Relaxed structures: GeSi2N4

Shear strain was applied to GeSi2N4 between [010] and [100]. The strain is the decrease of the right angle between them, in hundredths of a radian. Indices refer to the conventional cell of the ordered crystal (P21/m). On the hexagonal axes of the simpler crystal in which Si and Ge aren't told apart, [010] is of the type <0001> and [100] is of the type <11-20>. Only the atoms relaxed in the strained cells.

GeSi2N4 (P21/m), +1.5% shear strain between [010] and [100], relaxed in PBE (VASP):
{"group": "P-1", "cell": {"a": 2.983, "b": 7.788, "c": 7.819, "alpha": 60.34, "beta": 89.57, "gamma": 89.14}, "sites": [["Ge", "2i", 0.2554, 0.769, 0.8272], ["N", "2i", 0.245, 0.3033, 0.0171], ["N", "2i", 0.2479, 0.6626, 0.6613], ["N", "2i", 0.2492, 0.6674, 0.3021], ["N", "2i", 0.2568, 0.0424, 0.6624], ["Si", "2i", 0.2466, 0.82, 0.4077], ["Si", "2i", 0.2471, 0.4072, 0.7623]]}

GeSi2N4 (P21/m), +3% shear strain between [010] and [100], relaxed in PBE (VASP):
{"group": "P-1", "cell": {"a": 2.983, "b": 7.789, "c": 7.82, "alpha": 60.34, "beta": 89.15, "gamma": 88.28}, "sites": [["Ge", "2i", 0.2608, 0.7691, 0.8272], ["N", "2i", 0.2401, 0.3032, 0.017], ["N", "2i", 0.2457, 0.6628, 0.6614], ["N", "2i", 0.2485, 0.6672, 0.3023], ["N", "2i", 0.2635, 0.0424, 0.6625], ["Si", "2i", 0.2431, 0.82, 0.4077], ["Si", "2i", 0.2442, 0.4074, 0.7622]]}

GeSi2N4 (P21/m), +4.5% shear strain between [010] and [100], relaxed in PBE (VASP):
{"group": "P-1", "cell": {"a": 2.984, "b": 7.79, "c": 7.82, "alpha": 60.34, "beta": 88.72, "gamma": 87.42}, "sites": [["Ge", "2i", 0.2661, 0.7691, 0.8273], ["N", "2i", 0.2352, 0.303, 0.0168], ["N", "2i", 0.2434, 0.6631, 0.6614], ["N", "2i", 0.2477, 0.6669, 0.3026], ["N", "2i", 0.2703, 0.0424, 0.6628], ["Si", "2i", 0.2396, 0.82, 0.4076], ["Si", "2i", 0.2413, 0.4076, 0.7621]]}
